HfAsP (P4/nmm)

The starting structure is a calculated one from the Alexandria database (agm005665144).

Our DFT code relaxed the cell in PBEsol, with our DFT code's soft PAW datasets, plane waves to 420 eV, Gaussian smearing of 0.1 eV. A copy was also relaxed with the machine-learned potential PET-OMat-S.

Computing times, on virtual CPUs of a shared AMD EPYC server
Method | k-points | One run
PBEsol (our DFT code) | 11×11×5 | 40 s on 1 CPU
r2SCAN (our DFT code) | 11×11×5 | 49 s on 1 CPU
OFR2 (VASP) | 11×11×5 | not given
HSE06 (our DFT code) | 9×9×4 | 72 s on 4 CPUs
HSE03 (our DFT code) | 9×9×4 | 64 s on 4 CPUs
PET-OMat-S | n/a | under 1 s on 1 CPU
One run is the wall time to compute the 6-atom cell from scratch, at fixed geometry with those k-points, plus any analysis of its bands, orbitals and charges, which differs between methods.

The formation energy's elemental references include orthorhombic P. The plasma energy is the unscreened one, from the bands' slopes on the Fermi surface, which was sampled on a fine grid of its own, and not on the k-mesh. It is not the plasmon's energy, which is shifted by transitions between bands. Among metals that have been measured, Drude fits to optical data mostly come within 10% of such values for simple and noble metals. They are up to about 40% lower for transition metals and their compounds, and lower still for strongly correlated ones. The mean over directions is a root mean square, and can be far from the value in any one direction: here the values in the basal plane and along c differ by a factor of up to 2.2. Spin-orbit coupling can matter with Hf: in tests on metals with 5d elements, it lowered the plasma energy by 5% typically and 17% at most. The resistivity is only the part that phonons cause in a perfect, ordered crystal, by the Boltzmann equation with harmonic phonons and no thermal expansion. In tests, half of 74 compounds measured 1.1 to 2 times r2SCAN's value, or 1.2 to 2.1 times PBEsol's, in part from their defects. A quarter measured more, carbides often several times as much, and a few about a third less than was computed. Spin-orbit coupling is left out, and can matter with Hf: in tests with Ta, W, Re, Ir and Pt, leaving it out put the resistivity 4 to 36% low. The mean over directions is the inverse of the mean conductivity, and is near a polycrystal's value.

Formation energy (eV/atom): PBEsol gives −0.916, PET-OMat-S gives −0.827
Volume per atom (Å³): PBEsol gives 16.95, PET-OMat-S gives 17.53
Resistivity from phonons at 300 K (mean over directions), in μΩ cm: PBEsol gives 34.4
Drude plasma energy (mean over directions), in eV: PBEsol gives 4.87

It has no band gap in PBEsol, and the states at the Fermi level are mainly Hf d and As p. It has none in HSE06 or HSE03 either.

At 0 K, PBEsol finds no imaginary vibration in a supercell of 192 atoms, though r2SCAN in our DFT code finds an imaginary vibration in a supercell of 192 atoms, which may only come from too few k-points.

The crystal is tetragonal (P4/nmm). Its primitive cell in POSCAR format:
HfAsP
1.0
3.5836 0 0
0 3.5836 0
0 0 7.9172
P As Hf
2 2 2
Direct
0 0 0
0.5 0.5 0
0.5 0 0.6152
0 0.5 0.3848
0.5 0 0.2549
0 0.5 0.7451